Tetragonal HgNiC4N4S4 from first principles

HgNiC4N4S4 was modelled from HgFeC4N4S4 (I-4) by replacing Fe by Ni.

VASP relaxed the cell in r2SCAN, with PBE PAW potentials (C, N, S, Ni, Hg), a 520 eV cutoff, Gaussian smearing of 0.1 eV. That geometry also served for the hybrid HSE06 (VASP). A copy was also relaxed with PBEsol (VASP) and the machine-learned potential MACE-MPA-0.

Computing times, on virtual CPUs of a shared Intel Xeon server
Method | k-points | One run
r2SCAN (VASP) | 7×7×7 | not given
r2SCAN (GPAW) | 7×7×7 | 33 min on 8 CPUs
PBEsol (VASP) | 7×7×7 | not given
MS-B86bl (VASP) | 7×7×7 | not given
HSE06 (VASP) | 4×4×4 | not given
MACE-MPA-0 | n/a | under 1 s on 1 CPU
PBEsol+DMFT (w2dynamics) | 8×8×8 | not given
One run is the wall time to compute the 14-atom cell from scratch, at fixed geometry with those k-points, plus any analysis of its bands, orbitals and charges, which differs between methods. DMFT's k-points and times are for primitive cells, which can have fewer atoms, and one run covers its bands and all the iterations of its loop.

Spin-orbit coupling is left out of the properties listed below, though the crystal holds Hg. The formation energy's elemental references include diamond-cubic C and the S8 molecule. The spins were started parallel, and another order may lie lower.

{"space_group": "I-4 (No. 82)", "abc_angstrom": [10.691, 10.691, 5.118], "angles": [90, 90, 90], "sites": [["C", "8g", 0.0688, 0.2842, 0.1168], ["N", "8g", 0.629, 0.0415, 0.0106], ["S", "8g", 0.109, 0.1647, 0.2956], ["Ni", "2d", 0.5, 0, 0.25], ["Hg", "2a", 0, 0, 0]]}

Property | r2SCAN | HSE06 | PBEsol | MACE-MPA-0
Band gap (eV) | 0.89 | 3.09 | 0.20 | n/a
Formation energy (eV/atom) | 0.166 | n/a | 0.279 | 0.150
Spin moment per atom (μB) | 0.14 | 0.14 | 0.14 | n/a
Volume per atom (Å³) | 20.89 | n/a | 21.43 | 23.27

In r2SCAN the valence edge is mainly Ni d; the conduction edge is mainly Ni d. Dynamical mean-field theory (PBEsol+DMFT in w2dynamics; U = 8.9 eV and J = 0.93 eV on Ni d; a static U of 6 eV on N p and 3 eV on S p) describes the paramagnet at 600 K. Such results depend on U and J, and a gap is typically 0.6 eV off. The paramagnet is an insulator, whose states are 28% Ni d just below the gap and 39% just above. It has a gap of about 2.4 eV and unscreened d moments of up to 1.8 μB.

At 0 K, MACE-MPA-0 finds almost no stiffness against one strain. In r2SCAN it is unstable against its elements.